Relaxed structures: HfNbO4

Films of HfNbO4 with (101) faces were cut to different thicknesses. Each has the bulk's composition, and bare surfaces. Indices refer to the conventional cell of the ordered crystal (P4/mmm). On the cubic axes of the simpler crystal in which Nb and Hf aren't told apart, (101) is of the type {111}. The in-plane lattice was held at the bulk's, and all atoms relaxed.

The (101) surface of HfNbO4 (P4/mmm), 5.8 Å film, relaxed in PBE (Quantum ESPRESSO):
12
Lattice="6.1589 0 0 0 3.5764 0 0 0 17.3824" pbc="T T F"
O 0.015 0 6.514
O 3.104 1.788 6.489
Hf 4.05 0 7.26
Nb 0.962 1.788 7.3
O 2.016 0 8.005
O 5.134 1.788 8.034
O 0.954 1.788 9.348
O 4.071 0 9.377
Hf 2.038 0 10.122
Nb 5.125 1.788 10.082
O 6.073 0 10.869
O 2.984 1.788 10.894

The (101) surface of HfNbO4 (P4/mmm), 8.7 Å film, relaxed in PBE (Quantum ESPRESSO):
18
Lattice="6.1589 0 0 0 3.5764 0 0 0 20.2916" pbc="T T F"
O 6.143 0 6.471
O 3.112 1.788 6.494
Hf 4.066 0 7.241
Nb 0.946 1.788 7.316
O 1.981 0 7.962
O 5.159 1.788 8.012
O 4.06 0 9.393
O 0.985 1.788 9.4
Hf 2.005 0 10.146
Nb 5.085 1.788 10.146
O 6.109 0 10.898
O 3.025 1.788 10.891
O 2.029 0 12.33
O 5.01 1.788 12.28
Nb 3.065 1.788 12.976
Hf 6.103 0 13.051
O 4.026 0 13.82
O 0.899 1.788 13.798

The (101) surface of HfNbO4 (P4/mmm), 11.6 Å film, relaxed in PBE (Quantum ESPRESSO):
24
Lattice="6.1589 0 0 0 3.5764 0 0 0 23.2008" pbc="T T F"
O 0.022 0 6.505
O 3.043 1.788 6.479
Hf 4.059 0 7.267
Nb 0.985 1.788 7.298
O 2.012 0 7.986
O 5.119 1.788 7.984
O 4.073 0 9.39
O 0.962 1.788 9.362
Nb 5.084 1.788 10.129
Hf 2.013 0 10.154
O 6.097 0 10.847
O 3.019 1.788 10.856
O 5.074 1.788 12.344
O 1.996 0 12.354
Hf 6.08 0 13.047
Nb 3.009 1.788 13.072
O 4.02 0 13.811
O 0.972 1.788 13.839
O 6.08 0 15.214
O 2.974 1.788 15.216
Hf 4.034 0 15.934
Nb 0.949 1.788 15.903
O 1.912 0 16.696
O 5.049 1.788 16.722
